Trigonal Li2Bi2TiS6 from first principles

Li2Bi2TiS6 was derived from Li2As2TiS6 (P-3; itself made from K2As2SnS6 by substitution) by replacing As by Bi.

VASP relaxed the cell in PBEsol, with PBE PAW potentials (Li_sv, S, Ti_sv, Bi_d), a 520 eV cutoff, Gaussian smearing of 0.02 eV. That geometry also served for the hybrid HSE03 (VASP) and r2SCAN (GPAW). A copy was also relaxed with the machine-learned potential MACE-MPA-0.

Computing times, on virtual CPUs of a shared server
Method | k-points | One run
PBEsol (VASP) | 5×5×4 | not given
r2SCAN (GPAW) | 5×5×4 | 6.6 min on 4 CPUs
HSE03 (VASP) | 3×3×2 | not given
MACE-MPA-0 | n/a | under 1 s on 1 CPU
One run is the wall time to compute the 11-atom cell from scratch, at fixed geometry with those k-points, plus any analysis of its bands, orbitals and charges, which differs between methods.

A machine-learned potential finds that this structure, once disturbed, distorts and gains at least 65 meV per atom. The HSE03 k-mesh misses a band edge, which was reached by a step of 0.18 eV along the PBEsol bands. Spin-orbit coupling is left out of the properties listed below, though the crystal holds Bi. The formation energy's elemental references include the S8 molecule.

The crystal is trigonal (P-31m). Its primitive cell in fractional coordinates:
a, b, c = 6.522, 6.522, 6.196 Å; α, β, γ = 90°, 90°, 120°
Li 0.3333 0.6667 0.5
Li 0.6667 0.3333 0.5
S 0.2978 0 0.2471
S 0 0.7022 0.7529
S 0.7022 0 0.7529
S 0.2978 0.2978 0.7529
S 0.7022 0.7022 0.2471
S 0 0.2978 0.2471
Ti 0 0 0
Bi 0.3333 0.6667 0
Bi 0.6667 0.3333 0

Ti has 6 S at 2.47 Å.

At 0 K, PBEsol finds it unstable, with imaginary vibration at the zone centre (down to 45i cm⁻¹).

Band gap (eV): PBEsol gives 0.74, HSE03 gives 1.24, r2SCAN gives 0.90
Formation energy (eV/atom): PBEsol gives −0.847, MACE-MPA-0 gives −0.796
Volume per atom (Å³): PBEsol gives 20.75, MACE-MPA-0 gives 22.11

In PBEsol the gap is nearly direct; the valence edge is mainly S p; the conduction edge is mainly Ti d.